Relaxed structures: Rb2NaNF6

In Rb2NaNF6, every Na atom was replaced by Li or K. Each began in the structure of Rb2NaNF6, and the atoms and the lattice relaxed within its symmetry.

Rb2NaNF6 (Fm-3m), unstable to distortion according to a learned potential, relaxed in PBEsol (our DFT code):
{"group": "Fm-3m", "cell": {"a": 8.237}, "sites": [["F", "24e", 0, 0, 0.221], ["N", "4a", 0, 0, 0], ["Na", "4b", 0, 0, 0.5], ["Rb", "8c", 0.25, 0.25, 0.25]]}

Rb2NaNF6 (Fm-3m), unstable to distortion according to a learned potential, relaxed in r2SCAN+rVV10 (our DFT code):
{"group": "Fm-3m", "cell": {"a": 8.172}, "sites": [["F", "24e", 0, 0, 0.2227], ["N", "4a", 0, 0, 0], ["Na", "4b", 0, 0, 0.5], ["Rb", "8c", 0.25, 0.25, 0.25]]}

Rb2NaNF6 (Fm-3m), unstable to distortion according to a learned potential, relaxed in SCAN+rVV10 (VASP):
{"group": "Fm-3m", "cell": {"a": 8.142}, "sites": [["F", "24e", 0, 0, 0.2232], ["N", "4a", 0, 0, 0], ["Na", "4b", 0, 0, 0.5], ["Rb", "8c", 0.25, 0.25, 0.25]]}

Rb2LiNF6 (Fm-3m), unstable to distortion according to a learned potential, relaxed in PBEsol (our DFT code):
{"group": "Fm-3m", "cell": {"a": 8.016}, "sites": [["F", "24e", 0, 0, 0.2288], ["Li", "4b", 0, 0, 0.5], ["N", "4a", 0, 0, 0], ["Rb", "8c", 0.25, 0.25, 0.25]]}

Rb2LiNF6 (Fm-3m), unstable to distortion according to a learned potential, relaxed in r2SCAN (our DFT code):
{"group": "Fm-3m", "cell": {"a": 8.028}, "sites": [["F", "24e", 0, 0, 0.2291], ["Li", "4b", 0, 0, 0.5], ["N", "4a", 0, 0, 0], ["Rb", "8c", 0.25, 0.25, 0.25]]}

Rb2LiNF6 (Fm-3m), unstable to distortion according to a learned potential, relaxed in LDA (Quantum ESPRESSO):
{"group": "Fm-3m", "cell": {"a": 7.823}, "sites": [["F", "24e", 0, 0, 0.2318], ["Li", "4b", 0, 0, 0.5], ["N", "4a", 0, 0, 0], ["Rb", "8c", 0.25, 0.25, 0.25]]}

Rb2LiNF6 (Fm-3m), unstable to distortion according to a learned potential, relaxed in r2SCAN+rVV10 (our DFT code):
{"group": "Fm-3m", "cell": {"a": 7.97}, "sites": [["F", "24e", 0, 0, 0.2303], ["Li", "4b", 0, 0, 0.5], ["N", "4a", 0, 0, 0], ["Rb", "8c", 0.25, 0.25, 0.25]]}

Rb2LiNF6 (Fm-3m), unstable to distortion according to a learned potential, relaxed in SCAN+rVV10 (VASP):
{"group": "Fm-3m", "cell": {"a": 7.945}, "sites": [["F", "24e", 0, 0, 0.2309], ["Li", "4b", 0, 0, 0.5], ["N", "4a", 0, 0, 0], ["Rb", "8c", 0.25, 0.25, 0.25]]}

Rb2KNF6 (Fm-3m), unstable to distortion according to a learned potential, relaxed in PBEsol (our DFT code):
{"group": "Fm-3m", "cell": {"a": 8.573}, "sites": [["F", "24e", 0, 0, 0.2112], ["K", "4b", 0, 0, 0.5], ["N", "4a", 0, 0, 0], ["Rb", "8c", 0.25, 0.25, 0.25]]}

Rb2KNF6 (Fm-3m), unstable to distortion according to a learned potential, relaxed in r2SCAN (our DFT code):
{"group": "Fm-3m", "cell": {"a": 8.589}, "sites": [["F", "24e", 0, 0, 0.2109], ["K", "4b", 0, 0, 0.5], ["N", "4a", 0, 0, 0], ["Rb", "8c", 0.25, 0.25, 0.25]]}

Rb2KNF6 (Fm-3m), unstable to distortion according to a learned potential, relaxed in LDA (Quantum ESPRESSO):
{"group": "Fm-3m", "cell": {"a": 8.36}, "sites": [["F", "24e", 0, 0, 0.2134], ["K", "4b", 0, 0, 0.5], ["N", "4a", 0, 0, 0], ["Rb", "8c", 0.25, 0.25, 0.25]]}

Rb2KNF6 (Fm-3m), unstable to distortion according to a learned potential, relaxed in r2SCAN+rVV10 (our DFT code):
{"group": "Fm-3m", "cell": {"a": 8.526}, "sites": [["F", "24e", 0, 0, 0.2118], ["K", "4b", 0, 0, 0.5], ["N", "4a", 0, 0, 0], ["Rb", "8c", 0.25, 0.25, 0.25]]}

Rb2KNF6 (Fm-3m), unstable to distortion according to a learned potential, relaxed in SCAN+rVV10 (VASP):
{"group": "Fm-3m", "cell": {"a": 8.513}, "sites": [["F", "24e", 0, 0, 0.2118], ["K", "4b", 0, 0, 0.5], ["N", "4a", 0, 0, 0], ["Rb", "8c", 0.25, 0.25, 0.25]]}
